Computed properties of Ca2Pt3Si (R-3m)

This crystal was built from Ca2Ir3Si (R-3m) by replacing Ir by Pt.

Our DFT code relaxed the cell in r2SCAN, with our DFT code's soft PAW datasets, plane waves to 500 eV, Gaussian smearing of 0.1 eV. A copy was also relaxed with the hybrid HSE06 (our DFT code).

Computing times, on virtual CPUs of a shared AMD EPYC server
Method | k-points | One run
r2SCAN (our DFT code) | 9×9×9 | 41 s on 1 CPU
MS2 (VASP) | 9×9×9 | not given
HSE06 (our DFT code) | 7×7×7 | 35 s on 4 CPUs
HISS (our DFT code) | 7×7×7 | 34 s on 4 CPUs
One run is the wall time to compute the 6-atom cell from scratch, at fixed geometry with those k-points, plus any analysis of its bands, orbitals and charges, which differs between methods.

The plasma energy is the unscreened one, from the bands' slopes on the Fermi surface, which was sampled on a fine grid of its own, and not on the k-mesh. It is not the plasmon's energy, which is shifted by transitions between bands. Among metals that have been measured, Drude fits to optical data mostly come within 10% of such values for simple and noble metals. They are up to about 40% lower for transition metals and their compounds, and lower still for strongly correlated ones. The mean over directions is a root mean square, and can be far from the value in any one direction: here the values in the basal plane and along c differ by a factor of up to 1.6. Spin-orbit coupling can matter with Pt: in tests on metals with 5d elements, it lowered the plasma energy by 5% typically and 17% at most. The resistivity is only the part that phonons cause in a perfect, ordered crystal, by the Boltzmann equation with harmonic phonons and no thermal expansion. In tests, half of 74 compounds measured 1.1 to 2 times r2SCAN's value, or 1.2 to 2.1 times PBEsol's, in part from their defects. A quarter measured more, carbides often several times as much, and a few about a third less than was computed. Spin-orbit coupling is left out, and can matter with Pt: in tests with Ta, W, Re, Ir and Pt, leaving it out put the resistivity 4 to 36% low. The mean over directions is the inverse of the mean conductivity, and is near a polycrystal's value. HSE06 tends to make a metal's bands too wide and its moments too large, so a GGA is often nearer to measurement.

Formation energy (eV/atom): r2SCAN gives −1.066, HSE06 gives −1.078
Volume per atom (Å³): r2SCAN gives 17.92, HSE06 gives 17.97
Resistivity from phonons at 300 K (mean over directions), in μΩ cm: r2SCAN gives 22.4
Drude plasma energy (mean over directions), in eV: r2SCAN gives 4.94

It has no band gap in r2SCAN. It has none in HSE06 or HISS either. Local-orbital vdW-DF2 in the program SIESTA disagrees on the volume per atom, giving 19.94 Å³.

At 0 K, r2SCAN finds no imaginary vibration in a supercell of 48 atoms.

The crystal is trigonal (R-3m). Its primitive cell in JSON:
{"lattice_angstrom": [[2.7864, 1.6088, 3.9967], [-2.7864, 1.6088, 3.9967], [0.0, -3.2175, 3.9967]], "species": ["Si", "Ca", "Ca", "Pt", "Pt", "Pt"], "fractional": [[0.0, 0.0, 0.0], [0.3746, 0.3746, 0.3746], [0.6254, 0.6254, 0.6254], [0.0, 0.0, 0.5], [0.5, 0.0, 0.0], [0.0, 0.5, 0.0]]}